Crystal record: K4AgAuP2 (Cm)

K4AgAuP2 was built from K2AuP (Cmcm) by replacing 50% of the Au by Ag in an ordered pattern, then rearranging the Ag and Au atoms into a pattern of space group Cm.

PBEsol: plane-wave DFT (GPAW), gave the structure
r2SCANh: hybrid DFT (VASP), at the PBEsol geometry
PET-MAD-S 1.6: machine-learned potential, relaxed for itself

Computing times, on virtual CPUs of a shared server
Method | k-points | One run
PBEsol (GPAW) | 3×3×2 | 3.4 min on 8 CPUs
r2SCAN (VASP) | 3×3×2 | not given
r2SCANh (VASP) | 2×2×1 | not given
PET-MAD-S 1.6 | n/a | under 1 s on 1 CPU
One run is the wall time to compute the 24-atom cell from scratch, at fixed geometry with those k-points, plus any analysis of its bands, orbitals and charges, which differs between methods.

The formation energy's elemental references include orthorhombic P.

The crystal is monoclinic, Cm (No. 8), with a = 14.076 Å, b = 9.726 Å, c = 9.598 Å, β = 96.0°. Its sites are P 2a (0.5035, 0, 0.249), 2a (0.8351, 0, 0.921), 2a (0.1665, 0, 0.582), 2a (0.1668, 0, 0.080), 2a (0.4987, 0, 0.747), 2a (0.8317, 0, 0.416); K 4b (0.2033, 0.329, 0.155), 4b (0.0359, 0.172, 0.822), 4b (0.3690, 0.172, 0.487), 4b (0.4666, 0.330, 0.179), 4b (0.2992, 0.171, 0.845), 4b (0.1291, 0.326, 0.508); Ag 2a (0.3353, 0, 0.165), 2a (0.6677, 0, 0.831), 2a (0.8310, 0, 0.668); Au 2a (0.9980, 0, 0.504), 2a (0.5012, 0, 0.998), 2a (0.1704, 0, 0.332).

Property | Method and value
Band gap (eV) | PBEsol gives 0.97, r2SCANh gives 1.74
Formation energy (eV/atom) | PBEsol gives −0.413, PET-MAD-S 1.6 gives −0.537
Volume per atom (Å³) | PBEsol gives 27.23, PET-MAD-S 1.6 gives 27.83
Bulk modulus (GPa) | PET-MAD-S 1.6 gives 25

In PBEsol the gap is nearly direct in this ordered cell; the valence edge is mainly P p and Au d; the conduction edge is mainly Au p and Ag p.

At 0 K, PET-MAD-S 1.6 finds no imaginary vibration at the zone centre.